Relaxed structures: CdGa2SnAs4

In CdGa2SnAs4, every Sn atom was replaced by Si, Ge or Pb. Each began in the structure of CdGa2SnAs4, and the atoms and the lattice relaxed within its symmetry.

CdGa2SnAs4 (I-42m), relaxed in PBEsol (GPAW):
{"group": "I-42m", "cell": {"a": 5.875, "c": 11.759}, "sites": [["As", "8i", 0.249, 0.249, 0.8666], ["Cd", "2a", 0, 0, 0], ["Ga", "4d", 0, 0.5, 0.25], ["Sn", "2b", 0, 0, 0.5]]}

CdGa2SnAs4 (I-42m), relaxed in r2SCAN-L (VASP):
{"group": "I-42m", "cell": {"a": 5.896, "c": 11.841}, "sites": [["As", "8i", 0.2493, 0.2493, 0.3653], ["Cd", "2a", 0, 0, 0], ["Ga", "4d", 0, 0.5, 0.25], ["Sn", "2b", 0, 0, 0.5]]}

CdGa2SnAs4 (I-42m), relaxed in HSE06 (VASP):
{"group": "I-42m", "cell": {"a": 5.885, "c": 11.784}, "sites": [["As", "8i", 0.2487, 0.2487, 0.3658], ["Cd", "2a", 0, 0, 0], ["Ga", "4d", 0, 0.5, 0.25], ["Sn", "2b", 0, 0, 0.5]]}

CdGa2SiAs4 (I-42m), relaxed in PBEsol (GPAW):
{"group": "I-42m", "cell": {"a": 5.776, "c": 11.214}, "sites": [["As", "8i", 0.233, 0.233, 0.3744], ["Cd", "2a", 0, 0, 0], ["Ga", "4d", 0, 0.5, 0.25], ["Si", "2b", 0, 0, 0.5]]}

CdGa2SiAs4 (I-42m), relaxed in r2SCAN-L (VASP):
{"group": "I-42m", "cell": {"a": 5.805, "c": 11.215}, "sites": [["As", "8i", 0.2307, 0.2307, 0.3734], ["Cd", "2a", 0, 0, 0], ["Ga", "4d", 0, 0.5, 0.25], ["Si", "2b", 0, 0, 0.5]]}

CdGa2GeAs4 (I-42m), relaxed in PBEsol (GPAW):
{"group": "I-42m", "cell": {"a": 5.808, "c": 11.379}, "sites": [["As", "8i", 0.2387, 0.2387, 0.3718], ["Cd", "2a", 0, 0, 0], ["Ga", "4d", 0, 0.5, 0.25], ["Ge", "2b", 0, 0, 0.5]]}

CdGa2GeAs4 (I-42m), relaxed in r2SCAN-L (VASP):
{"group": "I-42m", "cell": {"a": 5.836, "c": 11.413}, "sites": [["As", "8i", 0.2369, 0.2369, 0.3706], ["Cd", "2a", 0, 0, 0], ["Ga", "4d", 0, 0.5, 0.25], ["Ge", "2b", 0, 0, 0.5]]}

CdGa2GeAs4 (I-42m), relaxed in HSE06 (VASP):
{"group": "I-42m", "cell": {"a": 5.818, "c": 11.379}, "sites": [["As", "8i", 0.2364, 0.2364, 0.3711], ["Cd", "2a", 0, 0, 0], ["Ga", "4d", 0, 0.5, 0.25], ["Ge", "2b", 0, 0, 0.5]]}

CdGa2PbAs4 (I-42m), relaxed in PBEsol (GPAW):
{"group": "I-42m", "cell": {"a": 5.9, "c": 11.959}, "sites": [["As", "8i", 0.2428, 0.2428, 0.864], ["Cd", "2a", 0, 0, 0], ["Ga", "4d", 0, 0.5, 0.25], ["Pb", "2b", 0, 0, 0.5]]}

CdGa2PbAs4 (I-42m), relaxed in r2SCAN-L (VASP):
{"group": "I-42m", "cell": {"a": 5.917, "c": 12.092}, "sites": [["As", "8i", 0.2436, 0.2436, 0.8623], ["Cd", "2a", 0, 0, 0], ["Ga", "4d", 0, 0.5, 0.25], ["Pb", "2b", 0, 0, 0.5]]}

CdGa2PbAs4 (I-42m), relaxed in HSE06 (VASP):
{"group": "I-42m", "cell": {"a": 5.91, "c": 11.936}, "sites": [["As", "8i", 0.2453, 0.2453, 0.8633], ["Cd", "2a", 0, 0, 0], ["Ga", "4d", 0, 0.5, 0.25], ["Pb", "2b", 0, 0, 0.5]]}

CdGa2GeAs4 (I-42m), held on the lattice of CdGa2SnAs4, relaxed in r2SCAN (VASP):
{"group": "I-42m", "cell": {"a": 5.88, "c": 11.788}, "sites": [["As", "8i", 0.2371, 0.2371, 0.3711], ["Cd", "2a", 0, 0, 0], ["Ga", "4d", 0, 0.5, 0.25], ["Ge", "2b", 0, 0, 0.5]]}

CdGa2GeAs4 (I-42m), held on the lattice of CdGa2SnAs4, relaxed in PBEsol (GPAW):
{"group": "I-42m", "cell": {"a": 5.875, "c": 11.759}, "sites": [["As", "8i", 0.2388, 0.2388, 0.372], ["Cd", "2a", 0, 0, 0], ["Ga", "4d", 0, 0.5, 0.25], ["Ge", "2b", 0, 0, 0.5]]}

CdGa2GeAs4 (I-42m), held on the lattice of CdGa2SnAs4, relaxed in r2SCAN-L (VASP):
{"group": "I-42m", "cell": {"a": 5.896, "c": 11.841}, "sites": [["As", "8i", 0.2372, 0.2372, 0.3708], ["Cd", "2a", 0, 0, 0], ["Ga", "4d", 0, 0.5, 0.25], ["Ge", "2b", 0, 0, 0.5]]}

CdGa2GeAs4 (I-42m), held on the lattice of CdGa2SnAs4, relaxed in HSE06 (VASP):
{"group": "I-42m", "cell": {"a": 5.885, "c": 11.784}, "sites": [["As", "8i", 0.2365, 0.2365, 0.3714], ["Cd", "2a", 0, 0, 0], ["Ga", "4d", 0, 0.5, 0.25], ["Ge", "2b", 0, 0, 0.5]]}
